Relaxed structures: In2GaP2As

In In2GaP2As, every In atom was replaced by Al or Sb. Each began in the structure of In2GaP2As, and the atoms and the lattice relaxed within its symmetry.

In2GaP2As (P3m1), relaxed in PBEsol (VASP):
{"group": "P3m1", "cell": {"a": 4.1, "c": 10.099}, "sites": [["As", "1c", "2/3", "1/3", 0.5804], ["Ga", "1a", 0, 0, 0.001], ["In", "1b", "1/3", "2/3", 0.6805], ["In", "1c", "2/3", "1/3", 0.3213], ["P", "1a", 0, 0, 0.2342], ["P", "1b", "1/3", "2/3", 0.9325]]}

In2GaP2As (P3m1), relaxed in WC (SIESTA):
{"group": "P3m1", "cell": {"a": 4.128, "c": 10.165}, "sites": [["As", "1c", "2/3", "1/3", 0.5806], ["Ga", "1a", 0, 0, 0.0008], ["In", "1b", "1/3", "2/3", 0.6804], ["In", "1c", "2/3", "1/3", 0.3215], ["P", "1a", 0, 0, 0.2345], ["P", "1b", "1/3", "2/3", 0.9323]]}

Al2GaP2As (P3m1), relaxed in PBEsol (VASP):
{"group": "P3m1", "cell": {"a": 3.909, "c": 9.588}, "sites": [["Al", "1b", "1/3", "2/3", 0.6738], ["Al", "1c", "2/3", "1/3", 0.3262], ["As", "1c", "2/3", "1/3", 0.5824], ["Ga", "1a", 0, 0, 0.0003], ["P", "1a", 0, 0, 0.2469], ["P", "1b", "1/3", "2/3", 0.9204]]}

Al2GaP2As (P3m1), relaxed in WC (SIESTA):
{"group": "P3m1", "cell": {"a": 3.931, "c": 9.639}, "sites": [["Al", "1b", "1/3", "2/3", 0.6735], ["Al", "1c", "2/3", "1/3", 0.3264], ["As", "1c", "2/3", "1/3", 0.5824], ["Ga", "1a", 0, 0, 0.0004], ["P", "1a", 0, 0, 0.2474], ["P", "1b", "1/3", "2/3", 0.9199]]}

Sb2GaP2As (P3m1), unstable to distortion according to a learned potential, relaxed in PBEsol (VASP):
{"group": "P3m1", "cell": {"a": 3.827, "c": 12.912}, "sites": [["As", "1c", "2/3", "1/3", 0.5789], ["Ga", "1a", 0, 0, 0.0095], ["P", "1a", 0, 0, 0.2], ["P", "1b", "1/3", "2/3", 0.9581], ["Sb", "1b", "1/3", "2/3", 0.6969], ["Sb", "1c", "2/3", "1/3", 0.3066]]}

Sb2GaP2As (P3m1), unstable to distortion according to a learned potential, relaxed in WC (SIESTA):
{"group": "P3m1", "cell": {"a": 3.868, "c": 12.715}, "sites": [["As", "1c", "2/3", "1/3", 0.5774], ["Ga", "1a", 0, 0, 0.0075], ["P", "1a", 0, 0, 0.2018], ["P", "1b", "1/3", "2/3", 0.9533], ["Sb", "1b", "1/3", "2/3", 0.6987], ["Sb", "1c", "2/3", "1/3", 0.3113]]}

Sb2GaP2As (P3m1), held on the lattice of In2GaP2As, relaxed in PBEsol (VASP):
{"group": "P3m1", "cell": {"a": 4.101, "c": 10.095}, "sites": [["As", "1c", "2/3", "1/3", 0.5777], ["Ga", "1a", 0, 0, 0.9331], ["P", "1a", 0, 0, 0.1908], ["P", "1b", "1/3", "2/3", 0.0226], ["Sb", "1b", "1/3", "2/3", 0.7186], ["Sb", "1c", "2/3", "1/3", 0.3072]]}

Sb2GaP2As (P3m1), held on the lattice of In2GaP2As, relaxed in WC (SIESTA):
{"group": "P3m1", "cell": {"a": 4.128, "c": 10.169}, "sites": [["As", "1c", "2/3", "1/3", 0.5782], ["Ga", "1a", 0, 0, 0.93], ["P", "1a", 0, 0, 0.19], ["P", "1b", "1/3", "2/3", 0.0243], ["Sb", "1b", "1/3", "2/3", 0.7194], ["Sb", "1c", "2/3", "1/3", 0.3082]]}
